Pt4GeSi (C2/m)

The starting structure is that of Pt2Si (I4/mmm), with 1/2 of the Si replaced by Ge in one ordered arrangement.

PBEsol: plane-wave DFT, gave the structure
PET-OMAD-S: machine-learned potential, relaxed for itself

Computing times, on virtual CPUs of a shared Intel Xeon (Granite Rapids) server
Method | k-points | One run
PBEsol | 11×11×6 | 90 s on 2 CPUs
r2SCAN+SOC | 11×11×6 | 4.8 min on 4 CPUs
PET-OMAD-S | n/a | under 1 s on 1 CPU
One run is the wall time to compute the 6-atom cell from scratch, at fixed geometry with those k-points, plus any analysis of its bands, orbitals and charges, which differs between methods.

The density of states is a broadened average over interpolated bands, and can be 20% or more from the value at the Fermi level itself.

The crystal is monoclinic (C2/m). Its primitive cell in extended XYZ format, in Å:
6
Lattice="3.635 -1.9642 -0.0288 3.635 1.9642 -0.0288 -2.915 0 6.6843" pbc="T T T"
Si 2.178 0 3.313
Ge 0 0 0
Pt 2.024 0 5.752
Pt 4.561 0 4.08
Pt -0.206 0 2.547
Pt 2.331 0 0.875

At 0 K, PBEsol finds no imaginary vibration at the zone centre.

Property | PBEsol | PET-OMAD-S
Formation energy (eV/atom) | −0.575 | −0.570
Volume per atom (Å³) | 15.85 | 15.83
Bulk modulus (GPa) | 216 | 203
Density of states at E_F (states/eV per atom) | 0.25 | n/a
Shear modulus (GPa) | 66 | 53
Highest phonon at Γ (cm⁻¹) | 365 | 367

It has no band gap in PBEsol.